Relaxed structures: ScAlN2

Films of ScAlN2 with (11-20) faces were cut to different thicknesses. Each has the bulk's composition, and bare surfaces. Indices refer to the conventional cell of the ordered crystal (R3m). On the cubic axes of the simpler crystal in which Al and Sc aren't told apart, (11-20) is of the type {110}. The in-plane lattice was held at the bulk's, and all atoms relaxed.

The (11-20) surface of ScAlN2 (R3m), 4.8 Å film, relaxed in LDA (Quantum ESPRESSO):
12
Lattice="5.6681 -0.0013 0 -1.8301 5.2717 0 0 0 16.2254" pbc="T T F"
Sc 2.782 0.027 6.423
N 0.879 3.314 6.493
N 4.65 0.71 6.643
Al -0.697 2.49 6.783
Al 5.643 -0.001 8.113
N 1.779 0.63 8.113
Sc 1.967 2.689 8.113
N 3.947 3.361 8.113
Al -0.697 2.49 9.442
N 4.65 0.71 9.583
N 0.879 3.314 9.732
Sc 2.782 0.027 9.803

The (11-20) surface of ScAlN2 (R3m), 6.5 Å film, relaxed in LDA (Quantum ESPRESSO):
16
Lattice="5.6681 -0.0013 0 -1.8301 5.2717 0 0 0 17.8382" pbc="T T F"
Sc 2.788 0.015 6.377
N 0.859 3.311 6.517
N 4.628 0.713 6.703
Al -0.703 2.489 6.898
N 1.798 0.626 8.037
Sc 1.95 2.671 8.101
Al -1.813 5.265 8.066
N 3.927 3.357 8.152
Sc 2.865 0.035 9.737
N 4.842 0.721 9.686
Al -0.898 2.629 9.772
N 0.883 3.262 9.801
Al -1.618 5.125 10.94
N 3.713 3.349 11.135
N 1.774 0.675 11.321
Sc 1.873 2.65 11.461

The (11-20) surface of ScAlN2 (R3m), 8.1 Å film, relaxed in LDA (Quantum ESPRESSO):
20
Lattice="5.6681 -0.0013 0 -1.8301 5.2717 0 0 0 19.4509" pbc="T T F"
Sc 2.769 0.009 6.369
N 0.83 3.303 6.468
N 4.603 0.695 6.742
Al -0.713 2.474 6.896
N 1.787 0.63 8.034
Sc 1.965 2.671 8.028
Al 0.005 0.002 8.138
N 3.937 3.355 8.177
Sc 2.835 0.037 9.725
N 4.848 0.711 9.725
Al -0.84 2.647 9.725
N 0.951 3.264 9.725
Al 0.005 0.002 11.313
N 3.937 3.355 11.274
N 1.787 0.63 11.417
Sc 1.965 2.671 11.423
Al -0.713 2.474 12.554
N 4.603 0.695 12.709
N 0.83 3.303 12.983
Sc 2.769 0.009 13.082

The (11-20) surface of ScAlN2 (R3m), 9.7 Å film, relaxed in LDA (Quantum ESPRESSO):
24
Lattice="5.6681 -0.0013 0 -1.8301 5.2717 0 0 0 21.0636" pbc="T T F"
Sc 2.747 0.001 6.351
N 0.803 3.298 6.47
N 4.57 0.682 6.782
Al -0.728 2.462 6.935
N 1.76 0.633 8
Sc 1.959 2.669 8.018
N 3.93 3.346 8.215
Al 3.837 5.26 8.154
Sc 2.865 0.039 9.655
N 0.959 3.27 9.719
N 4.865 0.719 9.756
Al -0.835 2.655 9.791
Al 0.08 0.019 11.273
N 1.874 0.634 11.345
N 3.95 3.354 11.307
Sc 1.95 2.675 11.409
N 4.845 0.71 12.849
Al 4.752 2.624 12.91
Sc 2.874 0.033 13.045
N 0.845 3.269 13.063
Al -1.643 5.098 14.128
N 3.655 3.318 14.282
N 1.718 0.662 14.594
Sc 1.832 2.637 14.712
